Crystal record: Pb3Si2C3 (Amm2)

Pb3Si2C3 was modelled from Ge3Si2C3 (Amm2; itself made from C by substitution) by replacing Ge by Pb.

Structure relaxed by PBE in the program VASP. Relaxed separately: the machine-learned potential PET-OMAD-S.

Computing times, on virtual CPUs of a shared server
Method | k-points | One run
PBE (VASP) | 11×7×7 | 4.9 min on 2 CPUs
MS2 (VASP) | 11×7×7 | 7.4 min on 2 CPUs
PET-OMAD-S | n/a | under 1 s on 1 CPU
One run is the wall time to compute the 8-atom cell from scratch, at fixed geometry with those k-points, plus any analysis of its bands, orbitals and charges, which differs between methods.

A machine-learned potential finds that this structure, once disturbed, distorts and gains at least 149 meV per atom. The density of states is a broadened average over interpolated bands, and can be 20% or more from the value at the Fermi level itself. The formation energy's elemental references include diamond-cubic C.

data_Pb3Si2C3
_symmetry_space_group_name_H-M 'Amm2'
_symmetry_Int_Tables_number 38
_cell_length_a 3.518
_cell_length_b 6.387
_cell_length_c 15.029
_cell_angle_alpha 90
_cell_angle_beta 90
_cell_angle_gamma 90
loop_
_atom_site_label
_atom_site_fract_x
_atom_site_fract_y
_atom_site_fract_z
C1 0.5 0.1991 0.2781
C2 0.5 0 0.3215
Si1 0 0 0.0101
Si2 0 0 0.4095
Pb1 0 0.2592 0.1673
Pb2 0.5 0 0.8682

Property | PBE | PET-OMAD-S
Formation energy (eV/atom) | 1.040 | 1.072
Volume per atom (Å³) | 21.11 | 19.91
Density of states at E_F (states/eV per atom) | 0.42 | n/a
Highest phonon at Γ (cm⁻¹) | n/a | 1161

It has no band gap in PBE, and the states at the Fermi level are mainly Pb p, C p and Si p.

At 0 K, local-orbital PBE in the program CP2K finds it unstable, with imaginary vibration at the zone centre (down to 109i cm⁻¹). In PBE it is unstable against its elements.